Relaxed structures: LiScFe2O4

Hydrostatic pressure was applied to LiScFe2O4. The atoms and the lattice relaxed at each pressure.

LiScFe2O4 (P4/mmm), at 2 GPa, spin-polarized, relaxed in PBE (VASP):
{"group": "P4/mmm", "cell": {"a": 3.742, "c": 5.731}, "sites": [["Fe", "2g", 0, 0, 0.2518], ["Li", "1d", 0.5, 0.5, 0.5], ["O", "4i", 0, 0.5, 0.2401], ["Sc", "1c", 0.5, 0.5, 0]]}

LiScFe2O4 (P4/mmm), at 4 GPa, spin-polarized, relaxed in PBE (VASP):
{"group": "P4/mmm", "cell": {"a": 3.729, "c": 5.675}, "sites": [["Fe", "2g", 0, 0, 0.2532], ["Li", "1d", 0.5, 0.5, 0.5], ["O", "4i", 0, 0.5, 0.2414], ["Sc", "1c", 0.5, 0.5, 0]]}

LiScFe2O4 (P4/mmm), at 6 GPa, spin-polarized, relaxed in PBE (VASP):
{"group": "P4/mmm", "cell": {"a": 3.717, "c": 5.625}, "sites": [["Fe", "2g", 0, 0, 0.2549], ["Li", "1d", 0.5, 0.5, 0.5], ["O", "4i", 0, 0.5, 0.2426], ["Sc", "1c", 0.5, 0.5, 0]]}

LiScFe2O4 (P4/mmm), at 8 GPa, spin-polarized, relaxed in PBE (VASP):
{"group": "P4/mmm", "cell": {"a": 3.706, "c": 5.579}, "sites": [["Fe", "2g", 0, 0, 0.2565], ["Li", "1d", 0.5, 0.5, 0.5], ["O", "4i", 0, 0.5, 0.2437], ["Sc", "1c", 0.5, 0.5, 0]]}
